Relaxed structures: FeIr2

In FeIr2, one Fe atom in 9 was replaced by Co or Ru. All runs used one cell of 27 atoms, in which the atoms and the lattice relaxed.

FeIr2 (P-3m1), spin-polarized, relaxed in HSE06:
{"group": "P-3m1", "cell": {"a": 2.703, "c": 6.484}, "sites": [["Fe", "1a", 0, 0, 0], ["Ir", "2d", "1/3", "2/3", 0.325]]}

Co substituting for Fe in FeIr2 (P-3m1), 1 in 9, spin-polarized, relaxed in r2SCAN:
{"group": "R-3m", "cell": {"a": 8.097, "c": 19.382}, "sites": [["Co", "3a", 0, 0, 0], ["Fe", "6c", 0, 0, 0.3337], ["Fe", "18f", 0, 0.3266, 0], ["Ir", "18h", 0.1104, 0.5552, 0.8935], ["Ir", "18h", 0.1104, 0.2209, 0.8914], ["Ir", "18h", 0.1108, 0.5554, 0.2252]]}

Co substituting for Fe in FeIr2 (P-3m1), 1 in 9, spin-polarized, relaxed in PBEsol:
{"group": "R-3m", "cell": {"a": 8.015, "c": 19.17}, "sites": [["Co", "3a", 0, 0, 0], ["Fe", "6c", 0, 0, 0.3335], ["Fe", "18f", 0, 0.3315, 0], ["Ir", "18h", 0.1109, 0.5555, 0.8931], ["Ir", "18h", 0.111, 0.2221, 0.5595], ["Ir", "18h", 0.1111, 0.2222, 0.8925]]}

Co substituting for Fe in FeIr2 (P-3m1), 1 in 9, spin-polarized, relaxed in HSE06:
{"group": "R-3m", "cell": {"a": 8.104, "c": 19.448}, "sites": [["Co", "3a", 0, 0, 0], ["Fe", "6c", 0, 0, 0.334], ["Fe", "18f", 0, 0.3242, 0], ["Ir", "18h", 0.11, 0.555, 0.2241], ["Ir", "18h", 0.1102, 0.2204, 0.8902], ["Ir", "18h", 0.1102, 0.5551, 0.8935]]}

Ru substituting for Fe in FeIr2 (P-3m1), 1 in 9, spin-polarized, relaxed in r2SCAN:
{"group": "R-3m", "cell": {"a": 8.097, "c": 19.488}, "sites": [["Fe", "6c", 0, 0, 0.333], ["Fe", "18f", 0, 0.3316, 0], ["Ir", "18h", 0.1104, 0.5552, 0.8921], ["Ir", "18h", 0.1106, 0.2212, 0.5589], ["Ir", "18h", 0.111, 0.222, 0.8916], ["Ru", "3a", 0, 0, 0]]}

Ru substituting for Fe in FeIr2 (P-3m1), 1 in 9, spin-polarized, relaxed in PBEsol:
{"group": "R-3m", "cell": {"a": 8.018, "c": 19.274}, "sites": [["Fe", "6c", 0, 0, 0.3334], ["Fe", "18f", 0, 0.3337, 0], ["Ir", "18h", 0.1095, 0.5548, 0.5587], ["Ir", "18h", 0.1107, 0.5553, 0.8926], ["Ir", "18h", 0.1108, 0.2216, 0.5597], ["Ru", "3a", 0, 0, 0]]}

Ru substituting for Fe in FeIr2 (P-3m1), 1 in 9, spin-polarized, relaxed in HSE06:
{"group": "R-3m", "cell": {"a": 8.111, "c": 19.513}, "sites": [["Fe", "6c", 0, 0, 0.3332], ["Fe", "18f", 0, 0.327, 0], ["Ir", "18h", 0.1095, 0.2191, 0.8905], ["Ir", "18h", 0.1097, 0.5549, 0.8928], ["Ir", "18h", 0.1108, 0.2217, 0.5577], ["Ru", "3a", 0, 0, 0]]}
